Relaxed structures: CaHf2Ir2

In CaHf2Ir2, one Hf atom in 10 was replaced by Sc or Zr. All runs used one cell of 25 atoms, in which the atoms and the lattice relaxed.

CaHf2Ir2 (I4/mmm), relaxed in HSE06:
{"group": "I4/mmm", "cell": {"a": 4.451, "c": 11.113}, "sites": [["Ca", "2a", 0, 0, 0], ["Hf", "4d", 0, 0.5, 0.25], ["Ir", "4e", 0, 0, 0.3838]]}

Sc substituting for Hf in CaHf2Ir2 (I4/mmm), 1 in 10, relaxed in r2SCAN:
{"group": "I-4", "cell": {"a": 9.903, "c": 11.174}, "sites": [["Ca", "2a", 0, 0, 0], ["Ca", "8g", 0.1008, 0.3008, 0.5001], ["Hf", "2d", 0, 0.5, 0.75], ["Hf", "8g", 0.0995, 0.8007, 0.7501], ["Hf", "8g", 0.0997, 0.7982, 0.2509], ["Ir", "4e", 0, 0, 0.3841], ["Ir", "8g", 0.101, 0.2995, 0.8831], ["Ir", "8g", 0.1015, 0.2957, 0.1148], ["Sc", "2c", 0, 0.5, 0.25]]}

Sc substituting for Hf in CaHf2Ir2 (I4/mmm), 1 in 10, relaxed in PBEsol:
{"group": "I-4", "cell": {"a": 9.83, "c": 11.122}, "sites": [["Ca", "2a", 0, 0, 0], ["Ca", "8g", 0.1007, 0.3007, 0.5001], ["Hf", "2d", 0, 0.5, 0.75], ["Hf", "8g", 0.0994, 0.8007, 0.7503], ["Hf", "8g", 0.0997, 0.7981, 0.2509], ["Ir", "4e", 0, 0, 0.384], ["Ir", "8g", 0.1011, 0.2996, 0.8832], ["Ir", "8g", 0.1012, 0.2962, 0.1148], ["Sc", "2c", 0, 0.5, 0.25]]}

Sc substituting for Hf in CaHf2Ir2 (I4/mmm), 1 in 10, relaxed in r2SCAN+SOC:
{"group": "I-4", "cell": {"a": 9.886, "c": 11.182}, "sites": [["Ca", "2a", 0, 0, 0], ["Ca", "8g", 0.1008, 0.3007, 0.5001], ["Hf", "2d", 0, 0.5, 0.75], ["Hf", "8g", 0.0994, 0.8006, 0.7501], ["Hf", "8g", 0.0997, 0.7983, 0.2508], ["Ir", "4e", 0, 0, 0.3846], ["Ir", "8g", 0.1009, 0.2996, 0.8838], ["Ir", "8g", 0.1015, 0.2958, 0.1144], ["Sc", "2c", 0, 0.5, 0.25]]}

Sc substituting for Hf in CaHf2Ir2 (I4/mmm), 1 in 10, relaxed in HSE06:
{"group": "I-4", "cell": {"a": 9.915, "c": 11.187}, "sites": [["Ca", "2a", 0, 0, 0], ["Ca", "8g", 0.1008, 0.3009, 0.5001], ["Hf", "2d", 0, 0.5, 0.75], ["Hf", "8g", 0.0994, 0.8008, 0.7501], ["Hf", "8g", 0.0997, 0.7981, 0.251], ["Ir", "4e", 0, 0, 0.3842], ["Ir", "8g", 0.1011, 0.2993, 0.8832], ["Ir", "8g", 0.1014, 0.2956, 0.1146], ["Sc", "2c", 0, 0.5, 0.25]]}

Zr substituting for Hf in CaHf2Ir2 (I4/mmm), 1 in 10, relaxed in r2SCAN:
{"group": "I-4", "cell": {"a": 9.952, "c": 11.099}, "sites": [["Ca", "2a", 0, 0, 0], ["Ca", "8g", 0.1005, 0.2996, 0.5003], ["Hf", "2d", 0, 0.5, 0.75], ["Hf", "8g", 0.1001, 0.7996, 0.7496], ["Hf", "8g", 0.1001, 0.8009, 0.2497], ["Ir", "4e", 0, 0, 0.3836], ["Ir", "8g", 0.0997, 0.3, 0.8839], ["Ir", "8g", 0.1009, 0.2988, 0.1166], ["Zr", "2c", 0, 0.5, 0.25]]}

Zr substituting for Hf in CaHf2Ir2 (I4/mmm), 1 in 10, relaxed in PBEsol:
{"group": "I-4", "cell": {"a": 9.881, "c": 11.046}, "sites": [["Ca", "2a", 0, 0, 0], ["Ca", "8g", 0.1004, 0.2996, 0.5002], ["Hf", "2d", 0, 0.5, 0.75], ["Hf", "8g", 0.1001, 0.7997, 0.7497], ["Hf", "8g", 0.1001, 0.8008, 0.2497], ["Ir", "4e", 0, 0, 0.3836], ["Ir", "8g", 0.0997, 0.3, 0.8839], ["Ir", "8g", 0.1007, 0.2991, 0.1166], ["Zr", "2c", 0, 0.5, 0.25]]}

Zr substituting for Hf in CaHf2Ir2 (I4/mmm), 1 in 10, relaxed in r2SCAN+SOC:
{"group": "I-4", "cell": {"a": 9.935, "c": 11.11}, "sites": [["Ca", "2a", 0, 0, 0], ["Ca", "8g", 0.1006, 0.2995, 0.5004], ["Hf", "2d", 0, 0.5, 0.75], ["Hf", "8g", 0.1001, 0.7996, 0.7496], ["Hf", "8g", 0.1001, 0.801, 0.2497], ["Ir", "4e", 0, 0, 0.3841], ["Ir", "8g", 0.0996, 0.2999, 0.8844], ["Ir", "8g", 0.1009, 0.2988, 0.1161], ["Zr", "2c", 0, 0.5, 0.25]]}

Zr substituting for Hf in CaHf2Ir2 (I4/mmm), 1 in 10, relaxed in HSE06:
{"group": "I-4", "cell": {"a": 9.963, "c": 11.103}, "sites": [["Ca", "2a", 0, 0, 0], ["Ca", "8g", 0.1003, 0.2997, 0.5001], ["Hf", "2d", 0, 0.5, 0.75], ["Hf", "8g", 0.1, 0.7997, 0.7497], ["Hf", "8g", 0.1001, 0.8007, 0.2498], ["Ir", "4e", 0, 0, 0.3838], ["Ir", "8g", 0.0997, 0.3, 0.8841], ["Ir", "8g", 0.1006, 0.2993, 0.1165], ["Zr", "2c", 0, 0.5, 0.25]]}
